Relaxed structures: Rb2NbCl6

One point defect at a time was put into Rb2NbCl6: Nb vacancy; Nb interstitial; He interstitial. The perfect cell has 36 atoms. Its lattice was held, and the atoms relaxed.

Rb2NbCl6 (Fm-3m), relaxed in vdW-DF3-opt1 (Quantum ESPRESSO):
{"group": "Fm-3m", "cell": {"a": 9.836}, "sites": [["Cl", "24e", 0, 0, 0.2451], ["Nb", "4a", 0, 0, 0], ["Rb", "8c", 0.25, 0.25, 0.25]]}

A neutral Nb vacancy in Rb2NbCl6 (Fm-3m), 36-atom cell, relaxed in r2SCAN (our DFT code):
{"group": "Pm-3m", "cell": {"a": 10.069}, "sites": [["Cl", "6e", 0, 0, 0.274], ["Cl", "6f", 0.2357, 0.5, 0.5], ["Cl", "12h", 0, 0.2652, 0.5], ["Nb", "3c", 0, 0.5, 0.5], ["Rb", "8g", 0.2214, 0.2214, 0.2214]]}

A neutral Nb vacancy in Rb2NbCl6 (Fm-3m), 36-atom cell, relaxed in PBEsol (our DFT code):
{"group": "Pm-3m", "cell": {"a": 9.952}, "sites": [["Cl", "6e", 0, 0, 0.2742], ["Cl", "6f", 0.2371, 0.5, 0.5], ["Cl", "12h", 0, 0.2633, 0.5], ["Nb", "3c", 0, 0.5, 0.5], ["Rb", "8g", 0.2211, 0.2211, 0.2211]]}

A neutral Nb interstitial in Rb2NbCl6 (Fm-3m), 36-atom cell, relaxed in r2SCAN (our DFT code):
37
Lattice="0 0 10.069 10.069 0 0 0 10.069 0" pbc="T T T"
Cl 0.015 2.422 0.009
Cl 5.051 2.596 0.008
Cl 2.619 5.025 0.009
Nb 5.049 5.026 0.009
Cl 7.48 5.028 0.009
Cl 5.047 7.456 0.01
Cl 0.014 7.631 0.009
Nb 0.015 10.061 0.009
Cl 2.445 10.06 0.01
Cl 7.654 10.061 0.008
Rb 2.45 2.427 2.448
Rb 7.649 2.43 2.445
Rb 2.452 7.623 2.446
Rb 7.647 7.621 2.447
Cl 0.014 10.06 2.439
Cl 5.047 5.021 2.516
Cl 0.016 5.027 2.613
Cl 5.048 10.06 2.614
Cl 5.051 2.498 5.043
Cl 0.012 2.596 5.044
Nb 0.015 5.026 5.043
Cl 2.521 5.023 5.045
Nb 5.049 5.026 5.043
Cl 7.577 5.029 5.042
Cl 0.017 7.456 5.043
Cl 5.047 7.554 5.044
Cl 2.619 10.062 5.045
Nb 5.049 10.061 5.043
Cl 7.479 10.059 5.042
Cl 0.013 5.025 7.474
Cl 5.05 10.061 7.473
Rb 2.451 2.431 7.639
Rb 7.646 2.429 7.641
Cl 5.052 5.031 7.571
Rb 2.45 7.622 7.641
Rb 7.648 7.625 7.639
Cl 0.015 10.061 7.648

A neutral Nb interstitial in Rb2NbCl6 (Fm-3m), 36-atom cell, relaxed in PBEsol (our DFT code):
37
Lattice="0 0 9.9515 9.9515 0 0 0 9.9515 0" pbc="T T T"
Cl 0.014 2.406 0.009
Cl 4.991 2.554 0.008
Cl 2.577 4.966 0.009
Nb 4.99 4.967 0.009
Cl 7.403 4.969 0.009
Cl 4.989 7.381 0.009
Cl 0.015 7.529 0.009
Nb 0.014 9.943 0.009
Cl 2.429 9.944 0.009
Cl 7.552 9.943 0.009
Rb 2.414 2.391 2.408
Rb 7.567 2.39 2.407
Rb 2.413 7.545 2.408
Rb 7.567 7.544 2.408
Cl 0.014 9.943 2.423
Cl 4.991 4.967 2.483
Cl 0.014 4.968 2.571
Cl 4.99 9.943 2.571
Cl 4.99 2.466 4.986
Cl 0.015 2.554 4.984
Nb 0.014 4.967 4.985
Cl 2.488 4.967 4.984
Nb 4.99 4.967 4.985
Cl 7.492 4.967 4.985
Cl 0.014 7.381 4.985
Cl 4.99 7.469 4.983
Cl 2.577 9.943 4.985
Nb 4.99 9.943 4.985
Cl 7.404 9.943 4.984
Cl 0.015 4.967 7.398
Cl 4.991 9.943 7.398
Cl 4.99 4.968 7.486
Cl 0.015 9.943 7.546
Rb 2.413 2.391 7.562
Rb 7.567 2.39 7.562
Rb 2.413 7.545 7.562
Rb 7.567 7.544 7.562

A neutral He interstitial in Rb2NbCl6 (Fm-3m), 36-atom cell, relaxed in r2SCAN (our DFT code):
{"group": "Pm-3m", "cell": {"a": 10.069}, "sites": [["Cl", "6e", 0, 0, 0.2401], ["Cl", "6f", 0.2384, 0.5, 0.5], ["Cl", "12h", 0, 0.2598, 0.5], ["He", "1b", 0.5, 0.5, 0.5], ["Nb", "1a", 0, 0, 0], ["Nb", "3c", 0, 0.5, 0.5], ["Rb", "8g", 0.2493, 0.2493, 0.2493]]}

A neutral He interstitial in Rb2NbCl6 (Fm-3m), 36-atom cell, relaxed in PBEsol (our DFT code):
{"group": "Pm-3m", "cell": {"a": 9.952}, "sites": [["Cl", "6e", 0, 0, 0.2414], ["Cl", "6f", 0.2395, 0.5, 0.5], ["Cl", "12h", 0, 0.2585, 0.5], ["He", "1b", 0.5, 0.5, 0.5], ["Nb", "1a", 0, 0, 0], ["Nb", "3c", 0, 0.5, 0.5], ["Rb", "8g", 0.2493, 0.2493, 0.2493]]}

A neutral He interstitial in Rb2NbCl6 (Fm-3m), 36-atom cell, relaxed in vdW-DF3-opt1 (Quantum ESPRESSO):
{"group": "Pm-3m", "cell": {"a": 9.836}, "sites": [["Cl", "6e", 0, 0, 0.2451], ["Cl", "6f", 0.2429, 0.5, 0.5], ["Cl", "12h", 0, 0.2547, 0.5], ["He", "1b", 0.5, 0.5, 0.5], ["Nb", "1a", 0, 0, 0], ["Nb", "3c", 0, 0.5, 0.5], ["Rb", "8g", 0.2494, 0.2494, 0.2494]]}
